Ti2Mn2GaC3 (P63/mmc)

The starting structure is that of Ti4GaC3 (P63/mmc), with the Ti on one of its sites replaced by Mn.

VASP relaxed the atoms and the lattice in PBE, with PBE PAW potentials (C, Ti_pv, Mn_pv, Ga_d), a 520 eV cutoff, Gaussian smearing of 0.1 eV and 10×10×1 k-points along the computed cell's own vectors. The spins are collinear and spin–orbit coupling is left out, so no moment has an orbital part. An atom's moment is the part within a sphere round it, so the atoms' moments needn't add up to the cell's. In a test, such moments on V to Ni lay typically 0.2 to 0.4 μB from measured ordered moments. In a test, a search of spin orders like the one below ended with antiparallel spins for three in four known antiferromagnets, and with parallel ones for seven in eight ferromagnets.

Computing times, on virtual CPUs of a shared Intel Xeon server
Method | k-points | Work | Runs | Total CPU time
PBE (VASP) | 10×10×1 | 1 cell of 16 atoms, relaxed | 5 | 32 min
A total includes any relaxation, mostly from another method's geometry, and further runs for band edges, spin states, other properties or references, whose cells and meshes can differ.

The PBE formation energy is against the pure elements, each relaxed by the same method, and has no fitted corrections. In a test on known compounds, such values lay typically 0.05 eV per atom from measured enthalpies, and over 0.18 in one case of ten. It doesn't show whether the crystal is stable against other compounds.

The crystal is hexagonal (P63/mmc). Its 16-atom cell in extended XYZ format, in Å:
16
Lattice="2.9864 0 0 -1.4932 2.5863 0 0 0 22.2169" pbc="T T T"
C 0 0 0
C 0 0 11.108
C 0 1.724 19.611
C 1.493 0.862 2.606
C 1.493 0.862 8.503
C 0 1.724 13.714
Ti 1.493 0.862 20.967
Ti 0 1.724 1.25
Ti 0 1.724 9.859
Ti 1.493 0.862 12.358
Mn 0 0 18.697
Mn 0 0 3.52
Mn 0 0 7.588
Mn 0 0 14.629
Ga 1.493 0.862 16.663
Ga 0 1.724 5.554

Spin moments in μB, in the same order of atoms:
PBE: 0.01 0.01 −0.06 −0.06 −0.06 −0.06 −0.04 −0.04 −0.04 −0.04 1.79 1.79 1.79 1.79 −0.05 −0.05

Property | Method and value
Net spin moment of the 16-atom cell | PBE gives 6.67 μB
Formation energy | PBE gives −0.498 eV/atom
Volume | PBE gives 10.72 Å³ per atom

In PBE the state given has parallel spins, and no gap or one of under 0.1 eV. Its spins started with sizes of 4 μB on Mn. The crystal was first relaxed from a start with parallel spins, and two other patterns of signs were then tried at that geometry. The first state is the one given. The nearest other had antiparallel spins that cancel, and lay 4 meV per atom of Mn above it. So small a difference leaves the true order open. The relaxation kept the symmetry of the atoms and their starting spins. Any distortions of under 0.02 Å were then averaged out.